Relaxed structures: Ca2IrRh3

One point defect at a time was put into Ca2IrRh3: Rh vacancy; Ir vacancy; Rh-on-Ir antisite. The perfect cell has 24 atoms. Its lattice was held, and the atoms relaxed.

A neutral Rh vacancy in Ca2IrRh3 (R-3m), 24-atom cell, relaxed in r2SCAN (VASP):
{"group": "C2/m", "cell": {"a": 10.572, "b": 10.693, "c": 7.519, "beta": 90.93}, "sites": [["Ca", "4i", 0.1219, 0, 0.3696], ["Ca", "4i", 0.1231, 0.5, 0.3763], ["Ca", "8j", 0.1256, 0.2484, 0.1241], ["Ir", "4h", 0, 0.2508, 0.5], ["Ir", "4i", 0.247, 0.5, 0.0092], ["Rh", "2b", 0, 0.5, 0], ["Rh", "4f", 0.25, 0.25, 0.5], ["Rh", "8j", 0.1244, 0.3764, 0.7479], ["Rh", "8j", 0.1315, 0.1223, 0.7457]]}

A neutral Rh vacancy in Ca2IrRh3 (R-3m), 24-atom cell, relaxed in PBEsol (Quantum ESPRESSO):
{"group": "C2/m", "cell": {"a": 10.491, "b": 10.61, "c": 7.46, "beta": 90.92}, "sites": [["Ca", "4i", 0.1221, 0, 0.3703], ["Ca", "4i", 0.1232, 0.5, 0.3767], ["Ca", "8j", 0.1252, 0.2484, 0.1242], ["Ir", "4h", 0, 0.2505, 0.5], ["Ir", "4i", 0.247, 0.5, 0.0091], ["Rh", "2b", 0, 0.5, 0], ["Rh", "4f", 0.25, 0.25, 0.5], ["Rh", "8j", 0.1246, 0.3758, 0.7488], ["Rh", "8j", 0.1315, 0.1231, 0.7469]]}

A neutral Ir vacancy in Ca2IrRh3 (R-3m), 24-atom cell, relaxed in r2SCAN (VASP):
{"group": "R-3m", "cell": {"a": 10.693, "c": 12.874}, "sites": [["Ca", "6c", 0, 0, 0.3767], ["Ca", "18h", 0.0018, 0.5009, 0.6258], ["Ir", "9e", 0, 0.5, 0], ["Rh", "18g", 0, 0.2502, 0.5], ["Rh", "18h", 0.0816, 0.1631, 0.1729]]}

A neutral Ir vacancy in Ca2IrRh3 (R-3m), 24-atom cell, relaxed in PBEsol (Quantum ESPRESSO):
{"group": "R-3m", "cell": {"a": 10.61, "c": 12.775}, "sites": [["Ca", "6c", 0, 0, 0.3767], ["Ca", "18h", 0.002, 0.501, 0.6257], ["Ir", "9e", 0, 0.5, 0], ["Rh", "18g", 0, 0.2505, 0.5], ["Rh", "18h", 0.0816, 0.1631, 0.1727]]}

A neutral Rh-on-Ir antisite in Ca2IrRh3 (R-3m), 24-atom cell, relaxed in r2SCAN (VASP):
{"group": "R-3m", "cell": {"a": 10.693, "c": 12.874}, "sites": [["Ca", "6c", 0, 0, 0.3746], ["Ca", "18h", 0.0014, 0.5007, 0.6258], ["Ir", "9e", 0, 0.5, 0], ["Rh", "3a", 0, 0, 0], ["Rh", "18g", 0, 0.2463, 0.5], ["Rh", "18h", 0.0821, 0.1642, 0.17]]}

A neutral Rh-on-Ir antisite in Ca2IrRh3 (R-3m), 24-atom cell, relaxed in PBEsol (Quantum ESPRESSO):
{"group": "R-3m", "cell": {"a": 10.61, "c": 12.775}, "sites": [["Ca", "6c", 0, 0, 0.3748], ["Ca", "18h", 0.0013, 0.5006, 0.6257], ["Ir", "9e", 0, 0.5, 0], ["Rh", "3a", 0, 0, 0], ["Rh", "18g", 0, 0.2472, 0.5], ["Rh", "18h", 0.0823, 0.1646, 0.1696]]}
